Computed properties of FrRbK2OCl2 (I4mm)

FrRbK2OCl2 was modelled from CsRbK2OI2 (I4mm) by replacing Cs by Fr, then replacing I by Cl.

Method
Our DFT code relaxed the cell in r2SCAN, with our DFT code's soft PAW datasets, plane waves to 500 eV, Gaussian smearing of 0.02 eV. A copy was also relaxed with the hybrid HSE06 (VASP) and PBEsol (our DFT code).

Computing times, on virtual CPUs of a shared AMD EPYC server
Method | k-points | One run
r2SCAN (our DFT code) | 5×5×5 | 52 s on 1 CPU
PBEsol (our DFT code) | 5×5×5 | 33 s on 1 CPU
r2SCAN+D3(BJ)-ATM (our DFT code) | 5×5×5 | 38 s on 1 CPU
SCAN+rVV10 (VASP) | 5×5×5 | not given
DSH (VASP) | 3×3×3 | not given
HSE06 (VASP) | 3×3×3 | not given
One run is the wall time to compute the 7-atom cell from scratch, at fixed geometry with those k-points, plus any analysis of its bands, orbitals and charges, which differs between methods. One run of DSH (VASP) leaves out the run for its permittivity. Semilocal runs correct the energies, forces and stresses of HSE06 (VASP) for a coarse k-mesh, and a single run's time leaves them out.

The HSE06 k-mesh is coarse, which can put its gap about 0.05 eV off.

Structure
The crystal is tetragonal (I4mm). Its primitive cell in extended XYZ format, in Å:
7
Lattice="0 -5.1621 0 -5.1621 0 0 2.5811 -2.5811 -8.6092" pbc="T T T"
O -2.581 -2.581 -5.959
K -2.581 -5.162 -5.979
K 0 -2.581 -5.979
Rb -2.581 -2.581 -3.309
Cl 0 -5.162 -8.313
Cl 0 -5.162 -3.836
Fr 0 -5.162 -0.163

Properties
Property | Method and value
Band gap (eV) | r2SCAN gives 1.32, HSE06 gives 2.18, PBEsol gives 1.02
Formation energy (eV/atom) | r2SCAN gives −1.750, HSE06 gives −1.579, PBEsol gives −1.574
Volume per atom (Å³) | r2SCAN gives 32.77, HSE06 gives 33.54, PBEsol gives 31.94
Mean static permittivity | r2SCAN gives 9.4
Bulk modulus (GPa) | PBEsol gives 16
Harmonic-mean electron mass (m_e) | r2SCAN gives 0.416, HSE06 gives 0.416, PBEsol gives 0.377

In r2SCAN the gap is direct; the valence edge is mainly O p. The hybrid DSH in the program VASP disagrees on the band gap, giving 4.36 eV.

Stability
At 0 K, r2SCAN finds no imaginary vibration at the zone centre, though the machine-learned potential PET-MAD-S 1.6 finds a vibration that is very soft or unstable.